Relaxed structures: La6IrTe2

One point defect at a time was put into La6IrTe2: Te vacancy; Ir-on-Te antisite; La interstitial. The perfect cell has 27 atoms. Its lattice was held, and the atoms relaxed.

La6IrTe2 (P31m), relaxed in r2SCAN+D3(BJ):
{"group": "P31m", "cell": {"a": 8.786, "c": 4.061}, "sites": [["Ir", "1a", 0, 0, 0], ["La", "3c", 0, 0.2405, 0.5002], ["La", "3c", 0, 0.5891, 0], ["Te", "2b", "1/3", "2/3", 0.4996]]}

A neutral Te vacancy in La6IrTe2 (P31m), 27-atom cell, relaxed in r2SCAN:
{"group": "R3", "cell": {"a": 15.336, "c": 12.283}, "sites": [["Ir", "9b", 0.0002, 0.6681, 0.6668], ["La", "9b", 0.0576, 0.1951, 0.3336], ["La", "9b", 0.0602, 0.197, 0.9992], ["La", "9b", 0.0621, 0.1987, 0.6667], ["La", "9b", 0.157, 0.7473, 0.5022], ["La", "9b", 0.1595, 0.7458, 0.8321], ["La", "9b", 0.1605, 0.7473, 0.1661], ["Te", "3a", 0, 0, 0.1623], ["Te", "3a", 0, 0, 0.5053], ["Te", "9b", 0.0005, 0.3334, 0.833]]}

A neutral Te vacancy in La6IrTe2 (P31m), 27-atom cell, relaxed in PBEsol:
{"group": "R3", "cell": {"a": 15.085, "c": 11.998}, "sites": [["Ir", "9b", 0.0002, 0.6676, 0.6666], ["La", "9b", 0.0571, 0.195, 0.334], ["La", "9b", 0.059, 0.1962, 0.999], ["La", "9b", 0.0603, 0.1981, 0.6667], ["La", "9b", 0.16, 0.7484, 0.5015], ["La", "9b", 0.1619, 0.7472, 0.8322], ["La", "9b", 0.1622, 0.7481, 0.1664], ["Te", "3a", 0, 0, 0.163], ["Te", "3a", 0, 0, 0.5048], ["Te", "9b", 0.0005, 0.3334, 0.833]]}

A neutral Te vacancy in La6IrTe2 (P31m), 27-atom cell, relaxed in r2SCAN+D3(BJ):
{"group": "R3", "cell": {"a": 15.218, "c": 12.184}, "sites": [["Ir", "9b", 0.0016, 0.667, 0.6667], ["La", "9b", 0.0583, 0.1955, 0.6669], ["La", "9b", 0.0598, 0.1962, 0.3319], ["La", "9b", 0.0617, 0.198, 0.0008], ["La", "9b", 0.1585, 0.7473, 0.8358], ["La", "9b", 0.1604, 0.7464, 0.1651], ["La", "9b", 0.1612, 0.7476, 0.4994], ["Te", "3a", 0, 0, 0.496], ["Te", "3a", 0, 0, 0.8383], ["Te", "9b", 0.0003, 0.3335, 0.1663]]}

A neutral Ir-on-Te antisite in La6IrTe2 (P31m), 27-atom cell, relaxed in r2SCAN:
{"group": "R3", "cell": {"a": 15.336, "c": 12.283}, "sites": [["Ir", "3a", 0, 0, 0.8278], ["Ir", "9b", 0.0418, 0.7059, 0.3318], ["La", "9b", 0.043, 0.1781, 0.99], ["La", "9b", 0.0505, 0.1706, 0.6858], ["La", "9b", 0.0651, 0.2039, 0.3264], ["La", "9b", 0.1496, 0.7427, 0.5282], ["La", "9b", 0.1566, 0.7454, 0.8329], ["La", "9b", 0.1648, 0.7532, 0.1468], ["Te", "3a", 0, 0, 0.1711], ["Te", "3a", 0, 0, 0.488], ["Te", "9b", 0.0005, 0.3287, 0.8291]]}

A neutral Ir-on-Te antisite in La6IrTe2 (P31m), 27-atom cell, relaxed in PBEsol:
{"group": "R3", "cell": {"a": 15.085, "c": 11.998}, "sites": [["Ir", "3a", 0, 0, 0.8281], ["Ir", "9b", 0.009, 0.6737, 0.334], ["La", "9b", 0.0539, 0.1797, 0.678], ["La", "9b", 0.0541, 0.1846, 0.9921], ["La", "9b", 0.0598, 0.1979, 0.3308], ["La", "9b", 0.1598, 0.7476, 0.8342], ["La", "9b", 0.1603, 0.7492, 0.5093], ["La", "9b", 0.1633, 0.7505, 0.1598], ["Te", "3a", 0, 0, 0.1689], ["Te", "3a", 0, 0, 0.4921], ["Te", "9b", 0.0008, 0.3323, 0.832]]}

A neutral Ir-on-Te antisite in La6IrTe2 (P31m), 27-atom cell, relaxed in r2SCAN+D3(BJ):
{"group": "R3", "cell": {"a": 15.218, "c": 12.184}, "sites": [["Ir", "3a", 0, 0, 0.1601], ["Ir", "9b", 0.0335, 0.6961, 0.6668], ["La", "9b", 0.0472, 0.1815, 0.3246], ["La", "9b", 0.0523, 0.1734, 0.017], ["La", "9b", 0.064, 0.202, 0.6601], ["La", "9b", 0.1539, 0.7453, 0.8577], ["La", "9b", 0.1571, 0.7457, 0.166], ["La", "9b", 0.1648, 0.7525, 0.4836], ["Te", "3a", 0, 0, 0.5029], ["Te", "3a", 0, 0, 0.8213], ["Te", "9b", 0.0005, 0.3298, 0.1629]]}

A neutral La interstitial in La6IrTe2 (P31m), 27-atom cell, relaxed in r2SCAN:
28
Lattice="4.4272 7.6682 -4.0943 4.4272 -7.6682 -4.0943 -8.8545 0 -4.0943" pbc="T T T"
La -2.069 -0.108 -9.735
La 2.005 3.702 -8.336
La 4.019 -0.056 -8.182
Ir 0.136 1.033 -8.162
La -1.801 3.208 -8.157
La -1.858 -3.413 -8.083
Ir 7.832 -0.004 -8.105
La 1.128 -1.437 -6.951
La -3.293 -6.258 -6.69
Te 0.04 -5.252 -6.181
Te -4.529 -2.617 -6.245
Te -4.379 2.504 -6.186
Te 4.45 -2.592 -6.126
La -2.028 -0.088 -6.053
Te 4.491 2.483 -6.089
Te 0.012 5.088 -6.114
La -3.309 5.706 -6.106
La 1.124 1.935 -5.801
La 2.69 -4.716 -4.155
La -4.9 -0.093 -4.174
La 0.181 -2.597 -4.132
La 3.6 -0.109 -4.08
La 2.669 4.579 -4.13
Ir 0.512 0.021 -3.998
La -1.895 3.284 -4.036
La -2.057 -0.095 -2.457
La 1.107 1.894 -2.015
La 1.154 -1.444 -1.245

A neutral La interstitial in La6IrTe2 (P31m), 27-atom cell, relaxed in PBEsol:
28
Lattice="4.3546 7.5425 -3.9995 4.3546 -7.5425 -3.9995 -8.7093 0 -3.9995" pbc="T T T"
La 1.075 -1.887 -9.963
La -2.082 -0.076 -9.51
La 1.989 3.624 -8.127
La 3.928 -0.036 -7.99
Ir 0.165 0.911 -7.969
La -1.766 3.144 -7.975
La -1.826 -3.331 -7.924
Ir 7.789 -0.022 -7.925
La 1.169 -1.468 -6.714
La -3.23 -6.106 -6.53
Te 0.032 -5.165 -6.056
Te -4.423 -2.58 -6.1
Te 4.363 -2.548 -5.981
Te -4.306 2.487 -6.045
Te -0.016 5.015 -5.982
La -2.006 -0.084 -5.927
Te 4.406 2.461 -5.935
La 1.126 1.949 -5.646
La -4.828 -0.082 -4.101
La 2.621 -4.603 -4.044
La 0.238 -2.597 -4.045
La 3.547 -0.089 -3.969
La -1.857 3.204 -3.968
La 2.601 4.495 -4.019
Ir 0.396 0.063 -3.912
La -2.068 -0.119 -2.384
La 1.094 1.877 -1.95
La 1.173 -1.495 -1.288

A neutral La interstitial in La6IrTe2 (P31m), 27-atom cell, relaxed in r2SCAN+D3(BJ):
28
Lattice="4.3931 7.609 -4.0613 4.3931 -7.609 -4.0613 -8.7861 0 -4.0613" pbc="T T T"
La 1.105 -1.931 -10.115
La -2.066 -0.108 -9.64
La 1.997 3.673 -8.267
La 3.981 -0.05 -8.112
Ir 0.161 1.008 -8.1
La -1.788 3.186 -8.092
La -1.843 -3.379 -8.029
Ir 7.762 0.004 -8.039
La 1.131 -1.455 -6.877
La -3.264 -6.189 -6.642
Te -4.49 -2.604 -6.2
Te 0.042 -5.205 -6.139
Te 4.409 -2.576 -6.078
Te -4.344 2.49 -6.138
Te 0.007 5.051 -6.066
La -2.024 -0.093 -6.008
Te 4.461 2.472 -6.036
La 1.131 1.927 -5.749
La -4.867 -0.094 -4.153
La 2.659 -4.67 -4.122
La 0.191 -2.577 -4.093
La 2.642 4.539 -4.093
La 3.585 -0.103 -4.049
Ir 0.483 0.037 -3.966
La -1.867 3.237 -4.018
La -2.059 -0.101 -2.44
La 1.101 1.881 -1.986
La 1.148 -1.452 -1.238
